Relaxed structures: CsMgH3

The amount of Na in CsMgH3 was varied, by putting it in place of one Mg atom (site 1 of 2) in cells of 60 and 30 atoms. In each cell the atoms and the lattice relaxed.

CsMgH3 (R-3m), relaxed in SOGGA11 (VASP):
{"group": "R-3m", "cell": {"a": 6.72, "c": 23.586}, "sites": [["Cs", "3a", 0, 0, 0], ["Cs", "6c", 0, 0, 0.2189], ["H", "9e", 0, 0.5, 0], ["H", "18h", 0.0773, 0.5386, 0.2253], ["Mg", "3b", 0, 0, 0.5], ["Mg", "6c", 0, 0, 0.3832]]}

Na substituting for Mg (site 1 of 2) in CsMgH3 (R-3m), 8.33% Na, spin-polarized, relaxed in r2SCAN (VASP):
{"group": "R-3m", "cell": {"a": 12.465, "c": 22.518}, "sites": [["Cs", "3b", 0, 0, 0.5], ["Cs", "6c", 0, 0, 0.2878], ["Cs", "9d", 0, 0.5, 0.5], ["Cs", "18h", 0.0032, 0.5016, 0.7146], ["H", "18g", 0, 0.2496, 0.5], ["H", "18h", 0.0723, 0.1446, 0.9297], ["H", "18h", 0.0841, 0.1683, 0.1708], ["H", "18h", 0.0988, 0.1976, 0.3927], ["H", "36i", 0.0311, 0.266, 0.2753], ["Mg", "6c", 0, 0, 0.1231], ["Mg", "9e", 0, 0.5, 0], ["Mg", "18h", 0.0007, 0.5004, 0.8799], ["Na", "3a", 0, 0, 0]]}

Na substituting for Mg (site 1 of 2) in CsMgH3 (R-3m), 8.33% Na, spin-polarized, relaxed in PBEsol (VASP):
{"group": "R-3m", "cell": {"a": 12.276, "c": 22.376}, "sites": [["Cs", "3b", 0, 0, 0.5], ["Cs", "6c", 0, 0, 0.2869], ["Cs", "9d", 0, 0.5, 0.5], ["Cs", "18h", 0.003, 0.5015, 0.7155], ["H", "18g", 0, 0.2495, 0.5], ["H", "18h", 0.0741, 0.1482, 0.9299], ["H", "18h", 0.0837, 0.1674, 0.1706], ["H", "18h", 0.0971, 0.1943, 0.3929], ["H", "36i", 0.0277, 0.2643, 0.275], ["Mg", "6c", 0, 0, 0.1232], ["Mg", "9e", 0, 0.5, 0], ["Mg", "18h", 0.0006, 0.5003, 0.8794], ["Na", "3a", 0, 0, 0]]}

Na substituting for Mg (site 1 of 2) in CsMgH3 (R-3m), 8.33% Na, spin-polarized, relaxed in SOGGA11 (VASP):
{"group": "R-3m", "cell": {"a": 13.565, "c": 24.149}, "sites": [["Cs", "3b", 0, 0, 0.5], ["Cs", "6c", 0, 0, 0.284], ["Cs", "9d", 0, 0.5, 0.5], ["Cs", "18h", 0.0039, 0.502, 0.7231], ["H", "18g", 0, 0.2489, 0.5], ["H", "18h", 0.0688, 0.1375, 0.9256], ["H", "18h", 0.0896, 0.1793, 0.1745], ["H", "18h", 0.1033, 0.2066, 0.3927], ["H", "36i", 0.04, 0.2706, 0.2771], ["Mg", "6c", 0, 0, 0.1181], ["Mg", "9e", 0, 0.5, 0], ["Mg", "18h", 0.0019, 0.501, 0.8846], ["Na", "3a", 0, 0, 0]]}

Na substituting for Mg (site 1 of 2) in CsMgH3 (R-3m), 16.7% Na, spin-polarized, relaxed in r2SCAN (VASP):
{"group": "R-3m", "cell": {"a": 6.227, "c": 45.787}, "sites": [["Cs", "6c", 0, 0, 0.1438], ["Cs", "6c", 0, 0, 0.2469], ["Cs", "6c", 0, 0, 0.3587], ["H", "18h", 0.0018, 0.5009, 0.2474], ["H", "18h", 0.0448, 0.5224, 0.631], ["H", "18h", 0.0623, 0.5311, 0.1381], ["Mg", "3b", 0, 0, 0.5], ["Mg", "6c", 0, 0, 0.0621], ["Mg", "6c", 0, 0, 0.441], ["Na", "3a", 0, 0, 0]]}

Na substituting for Mg (site 1 of 2) in CsMgH3 (R-3m), 16.7% Na, spin-polarized, relaxed in PBEsol (VASP) (doubtful):
{"group": "R-3m", "cell": {"a": 6.133, "c": 45.462}, "sites": [["Cs", "6c", 0, 0, 0.141], ["Cs", "6c", 0, 0, 0.2528], ["Cs", "6c", 0, 0, 0.3568], ["H", "18h", 0.0002, 0.5001, 0.7473], ["H", "18h", 0.0371, 0.5185, 0.1309], ["H", "18h", 0.0559, 0.5279, 0.638], ["Mg", "3a", 0, 0, 0], ["Mg", "6c", 0, 0, 0.0595], ["Mg", "6c", 0, 0, 0.4381], ["Na", "3b", 0, 0, 0.5]]}

Na substituting for Mg (site 1 of 2) in CsMgH3 (R-3m), 16.7% Na, spin-polarized, relaxed in SOGGA11 (VASP):
{"group": "R-3m", "cell": {"a": 6.823, "c": 49.419}, "sites": [["Cs", "6c", 0, 0, 0.1413], ["Cs", "6c", 0, 0, 0.249], ["Cs", "6c", 0, 0, 0.3648], ["H", "18h", 0.0187, 0.5093, 0.2452], ["H", "18h", 0.061, 0.5305, 0.6292], ["H", "18h", 0.0819, 0.5409, 0.1392], ["Mg", "3b", 0, 0, 0.5], ["Mg", "6c", 0, 0, 0.0592], ["Mg", "6c", 0, 0, 0.4432], ["Na", "3a", 0, 0, 0]]}
